HfLiZn (P-6m2)

This crystal was derived from HfCuZn (P-6m2) by replacing Cu by Li.

Structure relaxed by PBEsol in our DFT code. Relaxed separately: the machine-learned potential PET-OMat-S.

Computing times, on virtual CPUs of a shared AMD EPYC server
Method | k-points | One run
PBEsol (our DFT code) | 10×10×13 | 20 s on 1 CPU
r2SCAN (our DFT code) | 10×10×13 | 28 s on 1 CPU
MS0 (VASP) | 10×10×13 | not given
HSE06 (our DFT code) | 8×8×11 | 61 s on 2 CPUs
HSE03 (our DFT code) | 8×8×11 | 55 s on 2 CPUs
PET-OMat-S | n/a | under 1 s on 1 CPU
One run is the wall time to compute the 3-atom cell from scratch, at fixed geometry with those k-points, plus any analysis of its bands, orbitals and charges, which differs between methods.

The plasma energy is the unscreened one, from the bands' slopes on the Fermi surface, which was sampled on a fine grid of its own, and not on the k-mesh. It is not the plasmon's energy, which is shifted by transitions between bands. Among metals that have been measured, Drude fits to optical data mostly come within 10% of such values for simple and noble metals. They are up to about 40% lower for transition metals and their compounds, and lower still for strongly correlated ones. The mean over directions is a root mean square, and can be far from the value in any one direction: here the values in the basal plane and along c differ by a factor of up to 2.4. Spin-orbit coupling can matter with Hf: in tests on metals with 5d elements, it lowered the plasma energy by 5% typically and 17% at most. The resistivity is only the part that phonons cause in a perfect, ordered crystal, by the Boltzmann equation with harmonic phonons and no thermal expansion. In tests, half of 74 compounds measured 1.1 to 2 times r2SCAN's value, or 1.2 to 2.1 times PBEsol's, in part from their defects. A quarter measured more, carbides often several times as much, and a few about a third less than was computed. Spin-orbit coupling is left out, and can matter with Hf: in tests with Ta, W, Re, Ir and Pt, leaving it out put the resistivity 4 to 36% low. With a mean free path under about 3 nm a real metal's resistivity begins to saturate. That is left out, and may be why PBEsol puts titanium's and vanadium's about 25% high. Vanadium's is 60% high in r2SCAN, which makes its coupling too strong. The mean over directions is the inverse of the mean conductivity, and is near a polycrystal's value.

data_HfLiZn
_symmetry_space_group_name_H-M 'P-6m2'
_symmetry_Int_Tables_number 187
_cell_length_a 4.517
_cell_length_b 4.517
_cell_length_c 2.764
_cell_angle_alpha 90
_cell_angle_beta 90
_cell_angle_gamma 120
loop_
_atom_site_label
_atom_site_fract_x
_atom_site_fract_y
_atom_site_fract_z
Li1 0.3333 0.6667 0.5
Zn1 0.6667 0.3333 0.5
Hf1 0 0 0

Method | Formation energy (eV/atom) | Volume per atom (Å³) | Resistivity from phonons at 300 K (mean over directions), in μΩ cm | Drude plasma energy (mean over directions), in eV
PBEsol | 0.031 | 16.28 | 57.2 | 4.35
PET-OMat-S | 0.024 | 17.02 | n/a | n/a

It has no band gap in PBEsol. It has none in HSE06 or HSE03 either.

At 0 K, PBEsol finds no imaginary vibration in a supercell of 240 atoms. In PBEsol it is unstable against its elements.